Relaxed structures: CdSnS

Biaxial strain was applied to CdSnS in the (0001) plane. Positive strain is tensile. The atoms and the rest of the lattice relaxed, so that the only stress is the imposed one.

CdSnS (P3m1), relaxed in PBEsol (VASP):
{"group": "P3m1", "cell": {"a": 3.822, "c": 5.448}, "sites": [["Cd", "1b", "1/3", "2/3", 0.9596], ["S", "1a", 0, 0, 0.6674], ["Sn", "1c", "2/3", "1/3", 0.3458]]}

CdSnS (P3m1), -1.2% biaxial strain in the (0001) plane, relaxed in r2SCAN (VASP):
{"group": "P3m1", "cell": {"a": 3.847, "c": 5.52}, "sites": [["Cd", "1b", "1/3", "2/3", 0.961], ["S", "1a", 0, 0, 0.6648], ["Sn", "1c", "2/3", "1/3", 0.347]]}

CdSnS (P3m1), -1.2% biaxial strain in the (0001) plane, relaxed in PBEsol (VASP):
{"group": "P3m1", "cell": {"a": 3.776, "c": 5.516}, "sites": [["Cd", "1b", "1/3", "2/3", 0.9596], ["S", "1a", 0, 0, 0.6671], ["Sn", "1c", "2/3", "1/3", 0.3461]]}

CdSnS (P3m1), +1.2% biaxial strain in the (0001) plane, relaxed in r2SCAN (VASP):
{"group": "P3m1", "cell": {"a": 3.941, "c": 5.399}, "sites": [["Cd", "1b", "1/3", "2/3", 0.9611], ["S", "1a", 0, 0, 0.6639], ["Sn", "1c", "2/3", "1/3", 0.3478]]}

CdSnS (P3m1), +1.2% biaxial strain in the (0001) plane, relaxed in PBEsol (VASP):
{"group": "P3m1", "cell": {"a": 3.868, "c": 5.381}, "sites": [["Cd", "1b", "1/3", "2/3", 0.9595], ["S", "1a", 0, 0, 0.6677], ["Sn", "1c", "2/3", "1/3", 0.3456]]}

CdSnS (P3m1), +2.4% biaxial strain in the (0001) plane, relaxed in r2SCAN (VASP):
{"group": "P3m1", "cell": {"a": 3.987, "c": 5.335}, "sites": [["Cd", "1b", "1/3", "2/3", 0.9613], ["S", "1a", 0, 0, 0.6625], ["Sn", "1c", "2/3", "1/3", 0.349]]}

CdSnS (P3m1), +2.4% biaxial strain in the (0001) plane, relaxed in PBEsol (VASP):
{"group": "P3m1", "cell": {"a": 3.913, "c": 5.314}, "sites": [["Cd", "1b", "1/3", "2/3", 0.9594], ["S", "1a", 0, 0, 0.6675], ["Sn", "1c", "2/3", "1/3", 0.3458]]}

CdSnS (P3m1), +2.4% biaxial strain in the (0001) plane, other dimensions held, relaxed in r2SCAN (VASP):
{"group": "P3m1", "cell": {"a": 3.987, "c": 5.46}, "sites": [["Cd", "1b", "1/3", "2/3", 0.9604], ["S", "1a", 0, 0, 0.6604], ["Sn", "1c", "2/3", "1/3", 0.352]]}

CdSnS (P3m1), +2.4% biaxial strain in the (0001) plane, other dimensions held, relaxed in PBEsol (VASP):
{"group": "P3m1", "cell": {"a": 3.913, "c": 5.449}, "sites": [["Cd", "1b", "1/3", "2/3", 0.9582], ["S", "1a", 0, 0, 0.6657], ["Sn", "1c", "2/3", "1/3", 0.3489]]}
